Monoclinic In2ScGaAl4N8 from first principles

This crystal was modelled from InGaAl2N4 (Pm; itself made from GaAlN2 by substitution) by replacing 50% of the Ga by Sc in an ordered pattern.

The geometry is from PBE (VASP, 520 eV cutoff) under symmetry constraints. Single-point runs followed with mBJ (VASP). Values from the machine-learned potential PET-OMAD-S+D3(BJ) follow a separate relaxation.

Computing times, on virtual CPUs of a shared server
Method | k-points | One run
PBE (VASP) | 5×5×5 | 4.1 min on 2 CPUs
mBJ (VASP) | 5×5×5 | 10 min on 2 CPUs
PET-OMAD-S+D3(BJ) | n/a | under 1 s on 1 CPU
One run is the wall time to compute the 16-atom cell from scratch, at fixed geometry with those k-points, plus any analysis of its bands, orbitals and charges, which differs between methods.

data_In2ScGaAl4N8
_symmetry_space_group_name_H-M 'Cm'
_symmetry_Int_Tables_number 8
_cell_length_a 10.764
_cell_length_b 6.573
_cell_length_c 7.822
_cell_angle_alpha 90
_cell_angle_beta 133.46
_cell_angle_gamma 90
loop_
_atom_site_label
_atom_site_fract_x
_atom_site_fract_y
_atom_site_fract_z
N1 0.386 0 0.1679
N2 0.8912 0 0.165
N3 0.079 0.2408 0.0147
N4 0.1274 0.2514 0.6673
N5 0.8212 0 0.4892
N6 0.3092 0 0.4798
Al1 0.2501 0.2471 0.0039
Al2 0.999 0 0.4979
Al3 0.492 0 0.4948
Sc1 0.5827 0 0.1657
Ga1 0.0832 0 0.1651
In1 0.3309 0.2514 0.668

Band gap (eV): PBE gives 1.91, mBJ gives 2.88
Formation energy (eV/atom): PBE gives −0.849, PET-OMAD-S+D3(BJ) gives −1.022
Volume per atom (Å³): PBE gives 12.55, PET-OMAD-S+D3(BJ) gives 12.01
Bulk modulus (GPa): PET-OMAD-S+D3(BJ) gives 175

In PBE the gap is direct in this ordered cell; the valence edge is mainly N p.

At 0 K, PET-OMAD-S+D3(BJ) finds no imaginary vibration at the zone centre. Its PBE energy of mixing from InGaAl2N4 and InScAl2N4 in the Pm structure is +6 meV/atom.